Relaxed structures: La3AgSiSe7

In La3AgSiSe7, one Se atom in 28 (site 1 of 3) was replaced by S, As or Sb. All runs used one cell of 48 atoms, in which the atoms and the lattice relaxed.

La3AgSiSe7 (P63), relaxed in r2SCAN:
{"group": "P6_3", "cell": {"a": 10.903, "c": 6.1}, "sites": [["Ag", "2a", 0, 0, 0.4578], ["La", "6c", 0.1243, 0.3577, 0.4191], ["Se", "2b", "1/3", "2/3", 0.197], ["Se", "6c", 0.0913, 0.2659, 0.9327], ["Se", "6c", 0.1126, 0.5887, 0.6834], ["Si", "2b", "1/3", "2/3", 0.8283]]}

La3AgSiSe7 (P63), relaxed in PBEsol:
{"group": "P6_3", "cell": {"a": 10.714, "c": 6.027}, "sites": [["Ag", "2a", 0, 0, 0.4601], ["La", "6c", 0.1256, 0.3574, 0.4178], ["Se", "2b", "1/3", "2/3", 0.2049], ["Se", "6c", 0.0934, 0.2683, 0.93], ["Se", "6c", 0.1082, 0.586, 0.6832], ["Si", "2b", "1/3", "2/3", 0.8306]]}

S substituting for Se (site 1 of 3) in La3AgSiSe7 (P63), 1 in 28, relaxed in r2SCAN:
{"group": "P3", "cell": {"a": 10.895, "c": 12.163}, "sites": [["Ag", "1a", 0, 0, 0.2289], ["Ag", "1a", 0, 0, 0.4786], ["Ag", "1a", 0, 0, 0.7286], ["Ag", "1a", 0, 0, 0.9793], ["La", "3d", 0.1252, 0.3587, 0.7103], ["La", "3d", 0.1266, 0.36, 0.2074], ["La", "3d", 0.3574, 0.2325, 0.4592], ["La", "3d", 0.3582, 0.2337, 0.9591], ["S", "1b", "1/3", "2/3", 0.0954], ["Se", "1b", "1/3", "2/3", 0.5985], ["Se", "1c", "2/3", "1/3", 0.3492], ["Se", "1c", "2/3", "1/3", 0.8488], ["Se", "3d", 0.0912, 0.2658, 0.9657], ["Se", "3d", 0.0919, 0.2664, 0.4659], ["Se", "3d", 0.1127, 0.5884, 0.3403], ["Se", "3d", 0.1138, 0.5887, 0.8453], ["Se", "3d", 0.266, 0.1739, 0.2157], ["Se", "3d", 0.266, 0.1747, 0.716], ["Se", "3d", 0.5241, 0.1126, 0.0918], ["Se", "3d", 0.5241, 0.112, 0.592], ["Si", "1b", "1/3", "2/3", 0.4133], ["Si", "1b", "1/3", "2/3", 0.922], ["Si", "1c", "2/3", "1/3", 0.1646], ["Si", "1c", "2/3", "1/3", 0.664]]}

S substituting for Se (site 1 of 3) in La3AgSiSe7 (P63), 1 in 28, relaxed in PBEsol:
{"group": "P3", "cell": {"a": 10.703, "c": 12.024}, "sites": [["Ag", "1a", 0, 0, 0.2303], ["Ag", "1a", 0, 0, 0.48], ["Ag", "1a", 0, 0, 0.73], ["Ag", "1a", 0, 0, 0.9808], ["La", "3d", 0.1265, 0.3583, 0.7094], ["La", "3d", 0.1288, 0.3603, 0.2065], ["La", "3d", 0.3571, 0.2307, 0.4584], ["La", "3d", 0.3578, 0.2318, 0.9584], ["S", "1b", "1/3", "2/3", 0.0998], ["Se", "1b", "1/3", "2/3", 0.6025], ["Se", "1c", "2/3", "1/3", 0.3531], ["Se", "1c", "2/3", "1/3", 0.8525], ["Se", "3d", 0.0936, 0.2682, 0.9643], ["Se", "3d", 0.0943, 0.2688, 0.4645], ["Se", "3d", 0.108, 0.5853, 0.3405], ["Se", "3d", 0.1095, 0.5859, 0.8453], ["Se", "3d", 0.2684, 0.1737, 0.2144], ["Se", "3d", 0.2685, 0.1748, 0.7147], ["Se", "3d", 0.5225, 0.1075, 0.5918], ["Se", "3d", 0.5225, 0.108, 0.0916], ["Si", "1b", "1/3", "2/3", 0.4146], ["Si", "1b", "1/3", "2/3", 0.9234], ["Si", "1c", "2/3", "1/3", 0.1656], ["Si", "1c", "2/3", "1/3", 0.665]]}

As substituting for Se (site 1 of 3) in La3AgSiSe7 (P63), 1 in 28, spin-polarized, relaxed in r2SCAN:
{"group": "P3", "cell": {"a": 10.892, "c": 12.232}, "sites": [["Ag", "1a", 0, 0, 0.2301], ["Ag", "1a", 0, 0, 0.4798], ["Ag", "1a", 0, 0, 0.7302], ["Ag", "1a", 0, 0, 0.9808], ["As", "1b", "1/3", "2/3", 0.1007], ["La", "3d", 0.1239, 0.3575, 0.2103], ["La", "3d", 0.1249, 0.3581, 0.7095], ["La", "3d", 0.3578, 0.2329, 0.4594], ["La", "3d", 0.3584, 0.2342, 0.9589], ["Se", "1b", "1/3", "2/3", 0.5982], ["Se", "1c", "2/3", "1/3", 0.3477], ["Se", "1c", "2/3", "1/3", 0.8477], ["Se", "3d", 0.0917, 0.266, 0.4668], ["Se", "3d", 0.092, 0.2667, 0.9668], ["Se", "3d", 0.1118, 0.5888, 0.8394], ["Se", "3d", 0.1127, 0.5888, 0.3421], ["Se", "3d", 0.2661, 0.1741, 0.7165], ["Se", "3d", 0.2663, 0.1747, 0.2165], ["Se", "3d", 0.5237, 0.1123, 0.0913], ["Se", "3d", 0.5241, 0.1125, 0.5911], ["Si", "1b", "1/3", "2/3", 0.4146], ["Si", "1b", "1/3", "2/3", 0.9146], ["Si", "1c", "2/3", "1/3", 0.1637], ["Si", "1c", "2/3", "1/3", 0.6636]]}

As substituting for Se (site 1 of 3) in La3AgSiSe7 (P63), 1 in 28, spin-polarized, relaxed in PBEsol:
{"group": "P3", "cell": {"a": 10.696, "c": 12.089}, "sites": [["Ag", "1a", 0, 0, 0.2312], ["Ag", "1a", 0, 0, 0.4809], ["Ag", "1a", 0, 0, 0.7313], ["Ag", "1a", 0, 0, 0.9819], ["As", "1b", "1/3", "2/3", 0.106], ["La", "3d", 0.126, 0.3583, 0.2092], ["La", "3d", 0.1263, 0.3582, 0.7089], ["La", "3d", 0.3575, 0.2312, 0.4586], ["La", "3d", 0.3582, 0.2327, 0.958], ["Se", "1b", "1/3", "2/3", 0.6025], ["Se", "1c", "2/3", "1/3", 0.3514], ["Se", "1c", "2/3", "1/3", 0.8516], ["Se", "3d", 0.094, 0.2687, 0.4652], ["Se", "3d", 0.094, 0.2692, 0.9651], ["Se", "3d", 0.1077, 0.5864, 0.8396], ["Se", "3d", 0.108, 0.5861, 0.3425], ["Se", "3d", 0.2687, 0.1745, 0.7148], ["Se", "3d", 0.2689, 0.175, 0.2148], ["Se", "3d", 0.5219, 0.1075, 0.0912], ["Se", "3d", 0.5224, 0.108, 0.591], ["Si", "1b", "1/3", "2/3", 0.4162], ["Si", "1b", "1/3", "2/3", 0.9179], ["Si", "1c", "2/3", "1/3", 0.1646], ["Si", "1c", "2/3", "1/3", 0.6648]]}

Sb substituting for Se (site 1 of 3) in La3AgSiSe7 (P63), 1 in 28, spin-polarized, relaxed in r2SCAN:
{"group": "P3", "cell": {"a": 10.917, "c": 12.294}, "sites": [["Ag", "1a", 0, 0, 0.2302], ["Ag", "1a", 0, 0, 0.4807], ["Ag", "1a", 0, 0, 0.7313], ["Ag", "1a", 0, 0, 0.9801], ["La", "3d", 0.1171, 0.3513, 0.2152], ["La", "3d", 0.1232, 0.3565, 0.7084], ["La", "3d", 0.3573, 0.2342, 0.9597], ["La", "3d", 0.3582, 0.2351, 0.4606], ["Sb", "1b", "1/3", "2/3", 0.1011], ["Se", "1b", "1/3", "2/3", 0.5976], ["Se", "1c", "2/3", "1/3", 0.3466], ["Se", "1c", "2/3", "1/3", 0.8472], ["Se", "3d", 0.0899, 0.265, 0.4678], ["Se", "3d", 0.0916, 0.2667, 0.9684], ["Se", "3d", 0.1099, 0.589, 0.8327], ["Se", "3d", 0.1132, 0.5899, 0.3434], ["Se", "3d", 0.2656, 0.174, 0.7171], ["Se", "3d", 0.2658, 0.177, 0.218], ["Se", "3d", 0.5232, 0.1127, 0.0913], ["Se", "3d", 0.5235, 0.1139, 0.5905], ["Si", "1b", "1/3", "2/3", 0.4155], ["Si", "1b", "1/3", "2/3", 0.9006], ["Si", "1c", "2/3", "1/3", 0.1632], ["Si", "1c", "2/3", "1/3", 0.6639]]}

Sb substituting for Se (site 1 of 3) in La3AgSiSe7 (P63), 1 in 28, spin-polarized, relaxed in PBEsol:
{"group": "P3", "cell": {"a": 10.73, "c": 12.136}, "sites": [["Ag", "1a", 0, 0, 0.2309], ["Ag", "1a", 0, 0, 0.4813], ["Ag", "1a", 0, 0, 0.732], ["Ag", "1a", 0, 0, 0.9809], ["La", "3d", 0.1174, 0.3508, 0.2145], ["La", "3d", 0.1242, 0.3564, 0.7083], ["La", "3d", 0.357, 0.233, 0.9592], ["La", "3d", 0.3578, 0.2337, 0.4601], ["Sb", "1b", "1/3", "2/3", 0.1046], ["Se", "1b", "1/3", "2/3", 0.6018], ["Se", "1c", "2/3", "1/3", 0.3507], ["Se", "1c", "2/3", "1/3", 0.8515], ["Se", "3d", 0.0918, 0.2673, 0.4665], ["Se", "3d", 0.0933, 0.2692, 0.9671], ["Se", "3d", 0.1053, 0.5866, 0.8327], ["Se", "3d", 0.1092, 0.588, 0.3428], ["Se", "3d", 0.2679, 0.1746, 0.7157], ["Se", "3d", 0.2682, 0.178, 0.2164], ["Se", "3d", 0.5212, 0.1081, 0.0914], ["Se", "3d", 0.5216, 0.1096, 0.5904], ["Si", "1b", "1/3", "2/3", 0.4167], ["Si", "1b", "1/3", "2/3", 0.9019], ["Si", "1c", "2/3", "1/3", 0.1643], ["Si", "1c", "2/3", "1/3", 0.6651]]}
